Relaxed structures: YScO2

In YScO2, a fraction x of the Y atoms was replaced by In. Every composition used one cell of 12 atoms with 3 of these sites, and the atoms and the lattice relaxed.

YScO2 (R-3m), relaxed in GAM (VASP):
{"group": "R-3m", "cell": {"a": 3.602, "c": 18.264}, "sites": [["O", "6c", 0, 0, 0.3897], ["Sc", "3b", 0, 0, 0.5], ["Y", "3a", 0, 0, 0]]}

YScO2 (R-3m), relaxed in r2SCAN+D3(BJ) (our DFT code):
{"group": "R-3m", "cell": {"a": 3.545, "c": 18.249}, "sites": [["O", "6c", 0, 0, 0.3899], ["Sc", "3b", 0, 0, 0.5], ["Y", "3a", 0, 0, 0]]}

YScO2 (R-3m), relaxed in HSE06 (our DFT code):
{"group": "R-3m", "cell": {"a": 3.563, "c": 18.159}, "sites": [["O", "6c", 0, 0, 0.3898], ["Sc", "3b", 0, 0, 0.5], ["Y", "3a", 0, 0, 0]]}

YScO2 (R-3m), relaxed in HISS (our DFT code):
{"group": "R-3m", "cell": {"a": 3.564, "c": 18.121}, "sites": [["O", "6c", 0, 0, 0.3897], ["Sc", "3b", 0, 0, 0.5], ["Y", "3a", 0, 0, 0]]}

YScO2 (R-3m), relaxed in LDA (CP2K):
{"group": "R-3m", "cell": {"a": 3.498, "c": 17.97}, "sites": [["O", "6c", 0, 0, 0.3898], ["Sc", "3b", 0, 0, 0.5], ["Y", "3a", 0, 0, 0]]}

Y2InSc3O6 (C2/m), relaxed in PBEsol (our DFT code):
{"group": "C2/m", "cell": {"a": 6.042, "b": 10.459, "c": 6.397, "beta": 108.38}, "sites": [["In", "2a", 0, 0, 0], ["O", "4i", 0.118, 0.5, 0.8303], ["O", "8j", 0.1062, 0.1629, 0.8303], ["Sc", "2d", 0, 0.5, 0.5], ["Sc", "4h", 0, 0.1636, 0.5], ["Y", "4g", 0, 0.3333, 0]]}

Y2InSc3O6 (C2/m), relaxed in r2SCAN+D3(BJ) (our DFT code):
{"group": "C2/m", "cell": {"a": 6.038, "b": 10.451, "c": 6.438, "beta": 108.23}, "sites": [["In", "2a", 0, 0, 0], ["O", "4i", 0.1203, 0.5, 0.8304], ["O", "8j", 0.1051, 0.1618, 0.8304], ["Sc", "2d", 0, 0.5, 0.5], ["Sc", "4h", 0, 0.1638, 0.5], ["Y", "4g", 0, 0.3333, 0]]}

Y2InSc3O6 (C2/m), relaxed in HSE06 (our DFT code):
{"group": "C2/m", "cell": {"a": 6.075, "b": 10.513, "c": 6.41, "beta": 108.45}, "sites": [["In", "2a", 0, 0, 0], ["O", "4i", 0.1201, 0.5, 0.831], ["O", "8j", 0.1055, 0.1619, 0.831], ["Sc", "2d", 0, 0.5, 0.5], ["Sc", "4h", 0, 0.164, 0.5], ["Y", "4g", 0, 0.3333, 0]]}

Y2InSc3O6 (C2/m), relaxed in HISS (our DFT code):
{"group": "C2/m", "cell": {"a": 6.064, "b": 10.491, "c": 6.395, "beta": 108.44}, "sites": [["In", "2a", 0, 0, 0], ["O", "4i", 0.1218, 0.5, 0.8314], ["O", "8j", 0.1049, 0.1611, 0.8314], ["Sc", "2d", 0, 0.5, 0.5], ["Sc", "4h", 0, 0.1644, 0.5], ["Y", "4g", 0, 0.3333, 0]]}

Y2InSc3O6 (C2/m), relaxed in LDA (CP2K):
{"group": "C2/m", "cell": {"a": 5.987, "b": 10.366, "c": 6.347, "beta": 108.34}, "sites": [["In", "2a", 0, 0, 0], ["O", "4i", 0.1167, 0.5, 0.8304], ["O", "8j", 0.1069, 0.1635, 0.8304], ["Sc", "2d", 0, 0.5, 0.5], ["Sc", "4h", 0, 0.1638, 0.5], ["Y", "4g", 0, 0.3333, 0]]}

YIn2Sc3O6 (C2/m), relaxed in PBEsol (our DFT code):
{"group": "C2/m", "cell": {"a": 5.94, "b": 10.294, "c": 6.433, "beta": 107.93}, "sites": [["In", "4g", 0, 0.3333, 0], ["O", "4i", 0.1014, 0.5, 0.8294], ["O", "8j", 0.114, 0.1706, 0.8295], ["Sc", "2d", 0, 0.5, 0.5], ["Sc", "4h", 0, 0.1692, 0.5], ["Y", "2a", 0, 0, 0]]}

YIn2Sc3O6 (C2/m), relaxed in HISS (our DFT code):
{"group": "C2/m", "cell": {"a": 5.936, "b": 10.278, "c": 6.419, "beta": 108.0}, "sites": [["In", "4g", 0, 0.3333, 0], ["O", "4i", 0.098, 0.5, 0.8317], ["O", "8j", 0.1169, 0.1726, 0.8318], ["Sc", "2d", 0, 0.5, 0.5], ["Sc", "4h", 0, 0.1687, 0.5], ["Y", "2a", 0, 0, 0]]}

InScO2 (C2/m), relaxed in r2SCAN (our DFT code):
{"group": "C2/m", "cell": {"a": 5.841, "b": 3.372, "c": 6.492, "beta": 107.44}, "sites": [["In", "2a", 0, 0, 0], ["O", "4i", 0.1104, 0.5, 0.8311], ["Sc", "2d", 0, 0.5, 0.5]]}

InScO2 (C2/m), relaxed in PBEsol (our DFT code):
{"group": "C2/m", "cell": {"a": 5.849, "b": 3.377, "c": 6.448, "beta": 107.61}, "sites": [["In", "2a", 0, 0, 0], ["O", "4i", 0.11, 0.5, 0.8302], ["Sc", "2d", 0, 0.5, 0.5]]}

InScO2 (C2/m), relaxed in r2SCAN+D3(BJ) (our DFT code):
{"group": "C2/m", "cell": {"a": 5.816, "b": 3.358, "c": 6.482, "beta": 107.39}, "sites": [["In", "2a", 0, 0, 0], ["O", "4i", 0.1103, 0.5, 0.8309], ["Sc", "2d", 0, 0.5, 0.5]]}

InScO2 (started in C2/m), relaxed in HSE06 (our DFT code):
{"group": "R-3m", "cell": {"a": 3.383, "c": 18.423}, "sites": [["In", "3a", 0, 0, 0], ["O", "6c", 0, 0, 0.3894], ["Sc", "3b", 0, 0, 0.5]]}

InScO2 (started in C2/m), relaxed in HISS (our DFT code):
{"group": "R-3m", "cell": {"a": 3.364, "c": 18.361}, "sites": [["In", "3a", 0, 0, 0], ["O", "6c", 0, 0, 0.3889], ["Sc", "3b", 0, 0, 0.5]]}

InScO2 (C2/m), relaxed in LDA (CP2K):
{"group": "C2/m", "cell": {"a": 5.814, "b": 3.357, "c": 6.408, "beta": 107.61}, "sites": [["In", "2a", 0, 0, 0], ["O", "4i", 0.1099, 0.5, 0.8298], ["Sc", "2d", 0, 0.5, 0.5]]}
